Relaxed structures: GaAlNAs

One point defect at a time was put into GaAlNAs: N vacancy (next to 4 Al); Ga-on-Al antisite (next to 4 N); Al vacancy (next to 1 N). The perfect cell has 32 atoms. Its lattice was held, and the atoms relaxed.

A neutral N vacancy (next to 4 Al) in GaAlNAs (P3m1), 32-atom cell, relaxed in PBEsol (VASP):
{"group": "P3m1", "cell": {"a": 7.125, "c": 11.803}, "sites": [["Al", "1a", 0, 0, 0.1025], ["Al", "1c", "2/3", "1/3", 0.2477], ["Al", "3d", 0.0052, 0.5026, 0.0481], ["Al", "3d", 0.1799, 0.3597, 0.246], ["As", "1a", 0, 0, 0.6554], ["As", "1c", "2/3", "1/3", 0.9566], ["As", "3d", 0.0035, 0.5018, 0.6622], ["As", "3d", 0.1546, 0.3092, 0.9624], ["Ga", "1a", 0, 0, 0.4451], ["Ga", "1c", "2/3", "1/3", 0.7524], ["Ga", "3d", 0.1637, 0.3274, 0.7569], ["Ga", "3d", 0.5012, 0.0024, 0.4513], ["N", "1c", "2/3", "1/3", 0.4073], ["N", "3d", 0.0044, 0.5022, 0.2081], ["N", "3d", 0.1667, 0.3335, 0.4055]]}

A neutral Ga-on-Al antisite (next to 4 N) in GaAlNAs (P3m1), 32-atom cell, relaxed in PBEsol (VASP):
{"group": "P3m1", "cell": {"a": 7.125, "c": 11.803}, "sites": [["Al", "1a", 0, 0, 0.0527], ["Al", "3d", 0.0036, 0.5018, 0.051], ["Al", "3d", 0.1692, 0.3385, 0.2513], ["As", "1a", 0, 0, 0.6599], ["As", "1c", "2/3", "1/3", 0.96], ["As", "3d", 0.1658, 0.3316, 0.9558], ["As", "3d", 0.5006, 0.0013, 0.6626], ["Ga", "1a", 0, 0, 0.4506], ["Ga", "1c", "2/3", "1/3", 0.2494], ["Ga", "1c", "2/3", "1/3", 0.7567], ["Ga", "3d", 0.0015, 0.5007, 0.4535], ["Ga", "3d", 0.166, 0.332, 0.7533], ["N", "1a", 0, 0, 0.2122], ["N", "1c", "2/3", "1/3", 0.413], ["N", "3d", 0.0151, 0.5076, 0.2102], ["N", "3d", 0.1667, 0.3334, 0.4108]]}

A neutral Al vacancy (next to 1 N) in GaAlNAs (P3m1), 32-atom cell, relaxed in PBEsol (VASP):
{"group": "P3m1", "cell": {"a": 7.125, "c": 11.803}, "sites": [["Al", "1c", "2/3", "1/3", 0.2483], ["Al", "3d", 0.0092, 0.5046, 0.0473], ["Al", "3d", 0.164, 0.3279, 0.2487], ["As", "1a", 0, 0, 0.6501], ["As", "1c", "2/3", "1/3", 0.9536], ["As", "3d", 0.0079, 0.504, 0.6639], ["As", "3d", 0.1358, 0.2715, 0.9667], ["Ga", "1a", 0, 0, 0.4236], ["Ga", "1c", "2/3", "1/3", 0.7512], ["Ga", "3d", 0.007, 0.5035, 0.4508], ["Ga", "3d", 0.1615, 0.323, 0.7624], ["N", "1a", 0, 0, 0.2435], ["N", "1c", "2/3", "1/3", 0.4091], ["N", "3d", 0.1736, 0.3471, 0.4091], ["N", "3d", 0.501, 0.002, 0.2073]]}
